Relaxed structures: Ge7Si5C2

The amount of P in Ge7Si5C2 was varied, by putting it in place of one Ge atom (site 7 of 7) in cells of 42 and 14 atoms. In each cell the atoms and the lattice relaxed.

Ge7Si5C2 (R3m), relaxed in PBEsol:
{"group": "R3m", "cell": {"a": 3.723, "c": 64.843}, "sites": [["C", "3a", 0, 0, 0.142], ["C", "3a", 0, 0, 0.2853], ["Ge", "3a", 0, 0, 0.1112], ["Ge", "3a", 0, 0, 0.2542], ["Ge", "3a", 0, 0, 0.537], ["Ge", "3a", 0, 0, 0.6781], ["Ge", "3a", 0, 0, 0.8174], ["Ge", "3a", 0, 0, 0.8552], ["Ge", "3a", 0, 0, 0.9964], ["Si", "3a", 0, 0, 0.3945], ["Si", "3a", 0, 0, 0.4305], ["Si", "3a", 0, 0, 0.5736], ["Si", "3a", 0, 0, 0.7149], ["Si", "3a", 0, 0, 0.9598]]}

P substituting for Ge (site 7 of 7) in Ge7Si5C2 (R3m), 4.76% P, relaxed in r2SCAN:
42
Lattice="-0.0013 6.4776 -0.0003 5.6091 -3.2399 -0.0003 -1.8676 -1.0783 -21.4484" pbc="T T T"
Ge 1.885 -1.071 -21.208
Ge 3.741 2.15 -21.209
Ge -0.007 2.165 -21.209
Si 1.828 -1.104 -18.835
Si 0.059 2.118 -18.837
Si 3.732 2.23 -18.837
C 0.006 0.007 -18.365
C 1.878 3.24 -18.366
C 3.725 -0.009 -18.236
Ge 0 0.001 -16.373
P 3.735 -0.003 -16.381
Ge 1.87 3.238 -16.374
Si 3.739 -2.092 -15.491
Si 1.928 1.045 -15.491
Si -0.061 4.284 -15.498
Ge 3.739 -2.137 -13.11
Ge 1.889 1.068 -13.11
Ge -0.022 4.306 -13.115
Ge 1.857 -1.088 -12.174
Ge 0.012 2.153 -12.173
Ge 3.74 2.172 -12.173
Ge 1.862 -1.085 -9.718
Ge 0.008 2.156 -9.718
Ge 3.74 2.167 -9.718
C 3.74 0 -9.162
C 0 0 -9.148
C 1.869 3.239 -9.149
Ge 3.74 0 -7.155
Ge 0.001 0 -7.145
Ge 1.869 3.239 -7.145
Si 3.74 -2.157 -6.26
Si 1.872 1.079 -6.26
Si -0.001 4.318 -6.257
Si 3.74 -2.158 -3.917
Si 1.871 1.079 -3.917
Si 0 4.319 -3.912
Si 1.872 -1.078 -3.085
Si 0.001 2.158 -3.089
Si 3.738 2.161 -3.09
Ge 1.878 -1.075 -0.698
Ge 0.001 2.152 -0.703
Ge 3.733 2.163 -0.703

P substituting for Ge (site 7 of 7) in Ge7Si5C2 (R3m), 4.76% P, relaxed in PBEsol:
42
Lattice="-0.0007 6.45 -0.0003 5.5855 -3.2256 -0.0003 -1.8597 -1.0737 -21.4661" pbc="T T T"
Ge 1.879 -1.065 -21.199
Ge 3.725 2.138 -21.199
Ge -0.009 2.158 -21.199
Si 1.82 -1.099 -18.823
Si 0.056 2.114 -18.824
Si 3.72 2.216 -18.824
C 0.005 0.004 -18.39
C 1.868 3.227 -18.39
C 3.714 -0.006 -18.258
Ge 0.001 0.001 -16.398
P 3.721 -0.002 -16.408
Ge 1.862 3.225 -16.398
Si 3.724 -2.078 -15.515
Si 1.924 1.039 -15.515
Si -0.064 4.263 -15.519
Ge 3.724 -2.125 -13.135
Ge 1.884 1.062 -13.135
Ge -0.023 4.287 -13.139
Ge 1.847 -1.084 -12.178
Ge 0.014 2.143 -12.177
Ge 3.724 2.166 -12.178
Ge 1.854 -1.08 -9.724
Ge 0.008 2.146 -9.723
Ge 3.724 2.159 -9.724
C 0 0 -9.163
C 3.725 0 -9.178
C 1.861 3.225 -9.163
Ge 0.001 0 -7.164
Ge 3.725 0 -7.177
Ge 1.861 3.225 -7.164
Si 3.725 -2.147 -6.263
Si 1.865 1.074 -6.263
Si -0.001 4.3 -6.259
Si 3.724 -2.148 -3.926
Si 1.864 1.074 -3.926
Si 0 4.3 -3.919
Si 1.864 -1.074 -3.084
Si 0.002 2.148 -3.087
Si 3.722 2.152 -3.087
Ge 1.872 -1.069 -0.7
Ge 0.001 2.14 -0.704
Ge 3.715 2.156 -0.705

P substituting for Ge (site 7 of 7) in Ge7Si5C2 (R3m), 14.3% P, relaxed in r2SCAN:
14
Lattice="1.8668 3.2334 0 -1.8668 3.2334 0 0 -2.1556 21.0933" pbc="T T T"
Ge 0 0 0.354
Si 0 0 2.73
C 0 4.311 3.159
P 0 4.311 4.976
Si 0 2.156 5.7
Ge 0 2.156 8.075
Ge 0 0 9.012
Ge 0 0 11.463
C 0 4.311 12.04
Ge 0 4.311 14.046
Si 0 2.156 14.937
Si 0 2.156 17.281
Si 0 0 18.112
Ge 0 0 20.496

P substituting for Ge (site 7 of 7) in Ge7Si5C2 (R3m), 14.3% P, relaxed in PBEsol:
14
Lattice="1.8601 3.2218 0 -1.8601 3.2218 0 0 -2.1478 21.09" pbc="T T T"
Ge 0 0 0.394
Si 0 0 2.778
C 0 4.296 3.153
P 0 4.296 4.966
Si 0 2.148 5.679
Ge 0 2.148 8.054
Ge 0 0 9.011
Ge 0 0 11.461
C 0 4.296 12.024
Ge 0 4.296 14.024
Si 0 2.148 14.935
Si 0 2.148 17.272
Si 0 0 18.115
Ge 0 0 20.494
